Relaxed structures: TiAl2

In TiAl2, one Ti atom in 18 was replaced by Cd or Pb. All runs used one cell of 54 atoms, in which the atoms and the lattice relaxed.

TiAl2 (C2/m), relaxed in r2SCAN:
{"group": "C2/m", "cell": {"a": 12.074, "b": 3.914, "c": 3.99, "beta": 90.01}, "sites": [["Al", "2a", 0, 0, 0], ["Al", "2d", 0, 0.5, 0.5], ["Al", "4i", 0.1725, 0, 0.5], ["Ti", "4i", 0.1565, 0.5, 0]]}

TiAl2 (started in C2/m), relaxed in PBEsol (doubtful: it relaxed to a cell whose proportions differ from the given one's by over 8%):
{"group": "Cmmm", "cell": {"a": 3.902, "b": 12.055, "c": 3.97}, "sites": [["Al", "2a", 0, 0, 0], ["Al", "2c", 0, 0.5, 0.5], ["Al", "4j", 0, 0.1728, 0.5], ["Ti", "4i", 0, 0.3437, 0]]}

TiAl2 (C2/m), relaxed in HSE06:
{"group": "C2/m", "cell": {"a": 12.05, "b": 3.902, "c": 4.001, "beta": 90.01}, "sites": [["Al", "2a", 0, 0, 0], ["Al", "2d", 0, 0.5, 0.5], ["Al", "4i", 0.173, 0, 0.5], ["Ti", "4i", 0.1568, 0.5, 0]]}

TiAl2 (C2/m), relaxed in HSE03:
{"group": "C2/m", "cell": {"a": 12.06, "b": 3.906, "c": 4.003, "beta": 90.01}, "sites": [["Al", "2a", 0, 0, 0], ["Al", "2d", 0, 0.5, 0.5], ["Al", "4i", 0.173, 0, 0.5], ["Ti", "4i", 0.1568, 0.5, 0]]}

Cd substituting for Ti in TiAl2 (C2/m), 1 in 18, relaxed in r2SCAN:
54
Lattice="5.8948 6.0402 3.9994 -5.8948 6.0402 3.9994 -5.8948 -6.0433 8.0035" pbc="T T T"
Al -1.954 -0.007 2.003
Al 0.008 2.079 1.997
Ti -1.99 -1.872 4.029
Al -3.93 0.034 4.005
Ti -1.942 1.889 3.99
Cd -3.93 3.982 4.006
Ti 0.016 4.148 3.996
Ti 3.914 4.148 3.996
Al 1.965 8.09 5.938
Al -3.93 -2.086 6.003
Al -5.9 0.013 6.001
Al -1.96 0.013 6.001
Al 0.002 2.099 6.005
Al 1.965 3.972 6.012
Al -3.93 6.043 6.029
Al -0.011 6.033 6.002
Al -1.973 8.119 5.996
Al -3.93 2.051 6.074
Al -5.931 3.969 6.065
Al -1.929 3.969 6.065
Ti -5.872 -1.895 7.979
Ti -1.987 -1.895 7.979
Al -3.93 -0.002 8.005
Al 0 0.003 7.998
Ti -5.903 1.895 8.002
Ti -1.956 1.895 8.002
Ti -3.93 4.158 8.05
Ti 0.025 4.168 8.028
Al -5.887 6.04 8.007
Al -1.973 6.04 8.007
Ti -3.93 7.948 8.021
Ti -0.023 7.929 7.99
Al -7.822 -2.079 9.942
Al -3.93 -2.097 9.991
Al -5.897 -0.008 9.998
Al -1.963 -0.008 9.998
Al -7.865 2.073 9.999
Al -3.93 2.087 9.996
Al 0.005 2.073 9.999
Al -5.911 3.958 10.001
Al -1.949 3.958 10.001
Al -3.93 6.059 10.003
Al -1.967 8.139 10.004
Al -7.842 -0.002 11.998
Al -3.93 -0.009 11.995
Al -0.018 -0.002 11.998
Ti -9.825 1.857 11.998
Ti -5.877 1.904 12.009
Ti -1.982 1.904 12.009
Ti -3.93 4.155 11.95
Al -1.965 6.044 11.997
Ti -3.93 7.943 11.986
Al -5.933 3.962 13.942
Al -3.93 6.034 13.972

Cd substituting for Ti in TiAl2 (C2/m), 1 in 18, relaxed in PBEsol (doubtful: it relaxed to a cell whose proportions differ from the given one's by over 8%):
54
Lattice="5.8795 6.0291 3.9805 -5.8795 6.0291 3.9805 -5.8795 -6.0324 7.966" pbc="T T T"
Al -1.949 -0.007 1.993
Al 0.008 2.082 1.988
Ti -1.987 -1.866 4.01
Al -3.92 0.036 3.987
Ti -1.935 1.884 3.971
Cd -3.92 3.964 3.988
Ti 0.022 4.143 3.978
Ti 3.898 4.143 3.978
Al 1.96 8.079 5.906
Al -3.92 -2.086 5.974
Al -5.884 0.012 5.973
Al -1.955 0.012 5.973
Al 0.003 2.098 5.976
Al -5.916 3.956 6.037
Al -1.923 3.956 6.037
Al 1.96 3.962 5.984
Al -3.92 6.03 5.997
Al -0.011 6.022 5.973
Al -1.968 8.111 5.968
Al -3.92 2.049 6.051
Ti -5.855 -1.891 7.94
Ti -1.985 -1.891 7.94
Al -3.92 -0.002 7.968
Al 0 0.003 7.959
Ti -5.889 1.889 7.964
Ti -1.95 1.889 7.964
Ti -3.92 4.154 8.012
Ti 0.027 4.163 7.99
Al -5.871 6.029 7.969
Al -1.968 6.029 7.969
Ti -3.92 7.932 7.982
Ti -0.025 7.913 7.952
Al -7.802 -2.077 9.896
Al -3.92 -2.094 9.944
Al -3.92 2.089 9.949
Al -5.881 -0.007 9.951
Al -1.959 -0.007 9.951
Al -7.844 2.071 9.952
Al 0.005 2.071 9.952
Al -5.896 3.947 9.953
Al -1.943 3.947 9.953
Al -3.92 6.048 9.956
Al -1.963 8.127 9.957
Al -7.824 -0.004 11.943
Al -3.92 -0.007 11.938
Al -0.016 -0.004 11.943
Ti -9.799 1.855 11.942
Ti -3.92 4.15 11.893
Al -1.96 6.032 11.94
Ti -3.92 7.926 11.93
Ti -5.862 1.899 11.953
Ti -1.978 1.899 11.953
Al -5.917 3.952 13.876
Al -3.92 6.02 13.908

Cd substituting for Ti in TiAl2 (C2/m), 1 in 18, relaxed in HSE06:
54
Lattice="5.8825 6.0323 4.0077 -5.8825 6.0323 4.0077 -5.8825 -6.0368 8.0223" pbc="T T T"
Al -1.949 -0.009 2.009
Al 0.008 2.083 2.003
Ti -1.988 -1.875 4.042
Al -3.922 0.035 4.015
Ti -1.932 1.886 3.999
Cd -3.922 3.982 4.017
Ti 0.005 4.14 4.004
Ti 3.916 4.14 4.004
Al 1.961 8.083 5.95
Al -3.922 -2.093 6.02
Al -5.887 0.012 6.014
Al -1.956 0.012 6.014
Al 0.003 2.101 6.018
Al 1.961 3.962 6.025
Al -3.922 6.042 6.05
Al -0.012 6.023 6.017
Al -1.969 8.115 6.01
Al -3.922 2.051 6.093
Al -5.924 3.954 6.089
Al -1.92 3.954 6.089
Ti -5.862 -1.898 7.994
Ti -1.981 -1.898 7.994
Al -3.922 -0.005 8.021
Al -0.001 0.005 8.014
Ti -5.892 1.895 8.019
Ti -1.952 1.895 8.019
Ti 0.027 4.157 8.05
Al -5.876 6.032 8.025
Al -1.968 6.032 8.025
Ti -3.922 7.943 8.043
Ti -0.029 7.918 8.007
Ti -3.922 4.148 8.068
Al -7.802 -2.084 9.957
Al -3.922 -2.105 10.013
Al -5.883 -0.01 10.019
Al -1.96 -0.01 10.019
Al -7.849 2.075 10.019
Al -3.922 2.09 10.016
Al 0.005 2.075 10.019
Al -5.899 3.945 10.022
Al -1.944 3.945 10.022
Al -3.922 6.052 10.023
Al -1.964 8.134 10.026
Al -7.816 0.005 12.025
Al -3.922 -0.014 12.022
Al -0.028 0.005 12.025
Ti -9.804 1.839 12.029
Ti -5.861 1.907 12.035
Ti -1.983 1.907 12.035
Ti -3.922 4.148 11.974
Al -1.96 6.037 12.022
Ti -3.922 7.939 12.005
Al -5.924 3.949 13.964
Al -3.922 6.032 13.997

Cd substituting for Ti in TiAl2 (C2/m), 1 in 18, relaxed in HSE03:
54
Lattice="5.888 6.0369 4.0107 -5.888 6.0369 4.0107 -5.888 -6.0411 8.0278" pbc="T T T"
Al -1.951 -0.009 2.01
Al 0.008 2.083 2.004
Ti -1.989 -1.876 4.044
Al -3.925 0.035 4.018
Ti -1.934 1.887 4.002
Cd -3.925 3.983 4.019
Ti 0.007 4.142 4.007
Ti 3.918 4.142 4.007
Al -3.925 -2.094 6.023
Al -5.893 0.012 6.019
Al -1.958 0.012 6.019
Al 0.003 2.103 6.023
Al 1.963 3.965 6.029
Al -0.012 6.028 6.021
Al -1.971 8.12 6.014
Al 1.963 8.088 5.954
Al -3.925 2.052 6.097
Al -5.929 3.958 6.092
Al -1.922 3.958 6.092
Al -3.925 6.046 6.053
Ti -5.867 -1.899 8
Ti -1.983 -1.899 8
Al -3.925 -0.004 8.027
Al -0.001 0.004 8.02
Ti -5.897 1.897 8.025
Ti -1.953 1.897 8.025
Al -5.88 6.036 8.032
Al -1.97 6.036 8.032
Ti -3.925 7.95 8.048
Ti -0.029 7.924 8.013
Ti -3.925 4.151 8.073
Ti 0.027 4.16 8.055
Al -7.809 -2.085 9.965
Al -3.925 -2.106 10.02
Al -5.888 -0.01 10.026
Al -1.962 -0.01 10.026
Al -7.856 2.077 10.027
Al -3.925 2.092 10.023
Al 0.005 2.077 10.027
Al -5.904 3.949 10.029
Al -1.947 3.949 10.029
Al -3.925 6.056 10.031
Al -1.966 8.14 10.033
Al -7.824 0.006 12.033
Al -3.925 -0.013 12.03
Al -0.027 0.006 12.033
Ti -9.813 1.844 12.036
Ti -5.866 1.909 12.043
Ti -1.984 1.909 12.043
Ti -3.925 4.15 11.985
Al -1.962 6.041 12.03
Ti -3.925 7.944 12.014
Al -5.93 3.952 13.976
Al -3.925 6.036 14.008

Pb substituting for Ti in TiAl2 (C2/m), 1 in 18, relaxed in r2SCAN:
54
Lattice="5.9099 6.0737 4.0026 -5.9099 6.0737 4.0026 -5.9099 -6.079 8.0133" pbc="T T T"
Al -1.955 -0.011 1.993
Al 0.011 2.1 1.995
Ti -1.997 -1.884 4.034
Al -3.94 0.022 4.008
Ti -1.929 1.866 3.99
Pb -3.94 3.931 4.019
Ti 0.022 4.179 4.003
Ti 3.918 4.179 4.003
Al 1.97 8.072 5.906
Al -3.94 -2.092 6.005
Al -1.96 0.005 6.014
Al 0.01 2.104 6.013
Al 1.97 3.994 6.017
Al -3.94 6.09 6.007
Al -0.015 6.062 5.996
Al -1.981 8.174 5.998
Al -3.94 1.998 6.135
Al -5.974 3.979 6.092
Al -1.906 3.979 6.092
Ti -5.885 -1.904 7.985
Ti -1.995 -1.904 7.985
Al -3.94 -0.009 8.028
Al 0.003 0 8.008
Ti -5.933 1.896 8.026
Ti -1.947 1.896 8.026
Ti 0.027 4.189 8.036
Al -5.898 6.069 8.011
Al -1.981 6.069 8.011
Ti -0.041 7.94 7.992
Ti -3.94 7.991 8.026
Ti -3.94 4.186 8.05
Al -7.819 -2.084 9.94
Al -3.94 -2.106 10.009
Al -5.913 -0.005 10.015
Al -1.967 -0.005 10.015
Al -7.885 2.095 10.01
Al -3.94 2.106 9.997
Al 0.005 2.095 10.01
Al -5.924 3.985 10.005
Al -1.956 3.985 10.005
Al -3.94 6.091 10.012
Al -0.01 6.078 10.017
Al -1.98 8.178 10.016
Al -7.844 0.05 12.008
Al -3.94 -0.011 11.999
Al -0.036 0.05 12.008
Ti -9.85 1.921 12.005
Ti -5.879 1.935 12.011
Ti -2.001 1.935 12.011
Ti -3.94 4.178 11.966
Al -1.973 6.074 12.01
Ti -3.94 7.984 12
Al -5.971 3.99 13.942
Al -3.94 6.08 14.01

Pb substituting for Ti in TiAl2 (C2/m), 1 in 18, relaxed in PBEsol (doubtful: it relaxed to a cell whose proportions differ from the given one's by over 8%):
54
Lattice="5.8939 6.0632 3.9846 -5.8939 6.0632 3.9846 -5.8939 -6.0683 7.9768" pbc="T T T"
Al -1.95 -0.011 1.983
Al 0.011 2.101 1.986
Ti -1.994 -1.878 4.017
Al -3.929 0.025 3.991
Ti -1.921 1.86 3.972
Pb -3.929 3.92 4.002
Ti 0.023 4.173 3.984
Ti 3.906 4.173 3.984
Al 1.965 8.064 5.873
Al -3.929 -2.091 5.977
Al -5.904 0.005 5.988
Al -1.954 0.005 5.988
Al 0.011 2.104 5.986
Al 1.965 3.984 5.99
Al -3.929 6.084 5.981
Al -0.014 6.052 5.968
Al -1.975 8.164 5.971
Al -3.929 2.001 6.115
Al -5.959 3.966 6.069
Al -1.9 3.966 6.069
Ti -5.868 -1.9 7.948
Ti -1.991 -1.9 7.948
Al -3.929 -0.009 7.993
Al 0.004 0 7.971
Ti -5.919 1.89 7.99
Ti -1.939 1.89 7.99
Ti -3.929 4.183 8.013
Ti 0.029 4.186 8.001
Al -5.883 6.06 7.975
Al -1.976 6.06 7.975
Ti -0.043 7.923 7.956
Ti -3.929 7.976 7.991
Al -7.798 -2.087 9.892
Al -3.929 -2.106 9.963
Al -5.896 -0.005 9.969
Al -1.962 -0.005 9.969
Al -7.863 2.097 9.964
Al -3.929 2.107 9.951
Al 0.004 2.097 9.964
Al -5.907 3.974 9.958
Al -1.951 3.974 9.958
Al -3.929 6.08 9.967
Al -1.975 8.167 9.971
Al -3.929 -0.011 11.942
Ti -9.823 1.919 11.95
Ti -3.929 4.172 11.912
Ti -3.929 7.971 11.946
Al -7.825 0.049 11.953
Al -0.034 0.049 11.953
Ti -5.862 1.929 11.954
Ti -1.996 1.929 11.954
Al -1.969 6.063 11.956
Al -5.955 3.976 13.876
Al -3.929 6.072 13.945

Pb substituting for Ti in TiAl2 (C2/m), 1 in 18, relaxed in HSE06:
54
Lattice="5.8972 6.0665 4.0095 -5.8972 6.0665 4.0095 -5.8972 -6.0734 8.0296" pbc="T T T"
Al -1.949 -0.014 1.997
Al 0.012 2.104 1.999
Ti -1.992 -1.891 4.044
Al -3.931 0.016 4.016
Ti -1.92 1.86 3.997
Pb -3.931 3.914 4.032
Ti 0.017 4.172 4.01
Ti 3.915 4.172 4.01
Al 1.966 8.067 5.922
Al -3.931 -2.1 6.016
Al -1.956 0.002 6.025
Al 0.012 2.106 6.025
Al 1.966 3.984 6.028
Al -3.931 6.087 6.011
Al -0.017 6.052 6.006
Al -1.978 8.171 6.009
Al -3.931 1.998 6.149
Al -5.964 3.965 6.107
Al -1.899 3.965 6.107
Ti -5.875 -1.908 7.998
Ti -1.987 -1.908 7.998
Al -3.931 -0.015 8.041
Al 0.003 0.001 8.023
Ti -5.92 1.897 8.039
Ti -1.943 1.897 8.039
Al -5.886 6.062 8.025
Al -1.977 6.062 8.025
Ti -0.046 7.927 8.006
Ti -3.931 7.99 8.045
Ti -3.931 4.178 8.065
Ti 0.026 4.175 8.054
Al -7.801 -2.088 9.96
Al -3.931 -2.113 10.029
Al -9.829 0.008 10.032
Al -5.899 -0.007 10.035
Al -1.964 -0.007 10.035
Al -7.868 2.098 10.028
Al -3.931 2.11 10.012
Al 0.005 2.098 10.028
Al -5.911 3.974 10.021
Al -1.951 3.974 10.021
Al -3.931 6.083 10.028
Al -0.01 6.068 10.034
Al -1.978 8.173 10.034
Al -3.931 -0.013 12.023
Al -7.822 0.059 12.03
Al -0.041 0.059 12.03
Ti -9.829 1.918 12.029
Ti -5.859 1.943 12.035
Ti -2.004 1.943 12.035
Ti -3.931 4.17 11.987
Al -1.968 6.068 12.033
Ti -3.931 7.98 12.016
Al -5.959 3.979 13.969

Pb substituting for Ti in TiAl2 (C2/m), 1 in 18, relaxed in HSE03:
54
Lattice="5.903 6.0705 4.0128 -5.903 6.0705 4.0128 -5.903 -6.0772 8.0357" pbc="T T T"
Al -1.951 -0.014 1.998
Al 0.012 2.105 2.001
Ti -1.995 -1.892 4.047
Al -3.935 0.017 4.019
Ti -1.922 1.862 4
Pb -3.935 3.921 4.034
Ti 0.017 4.174 4.013
Ti 3.918 4.174 4.013
Al 1.968 8.072 5.926
Al -3.935 -2.101 6.021
Al -1.957 0.002 6.03
Al 0.012 2.107 6.029
Al 1.968 3.987 6.033
Al -3.935 6.091 6.019
Al -0.017 6.057 6.011
Al -1.979 8.176 6.013
Al -5.97 3.968 6.112
Al -1.901 3.968 6.112
Al -3.935 1.999 6.154
Ti -5.881 -1.909 8.004
Ti -1.99 -1.909 8.004
Al -3.935 -0.013 8.048
Al 0.003 0.001 8.029
Ti -5.926 1.898 8.046
Ti -1.945 1.898 8.046
Al -5.891 6.066 8.032
Al -1.979 6.066 8.032
Ti -0.046 7.932 8.013
Ti -3.935 4.181 8.07
Ti 0.027 4.179 8.06
Ti -3.935 7.995 8.051
Al -7.809 -2.089 9.967
Al -3.935 -2.114 10.037
Al -9.838 0.009 10.038
Al -5.904 -0.006 10.043
Al -1.966 -0.006 10.043
Al -7.875 2.1 10.036
Al -3.935 2.111 10.02
Al 0.005 2.1 10.036
Al -5.917 3.977 10.029
Al -1.954 3.977 10.029
Al -3.935 6.087 10.036
Al -0.01 6.073 10.043
Al -1.979 8.178 10.042
Al -3.935 -0.013 12.032
Al -7.83 0.058 12.039
Al -0.041 0.058 12.039
Ti -9.838 1.919 12.038
Ti -5.866 1.944 12.044
Ti -2.005 1.944 12.044
Ti -3.935 4.172 11.999
Al -1.971 6.071 12.042
Ti -3.935 7.986 12.026
Al -5.965 3.982 13.98
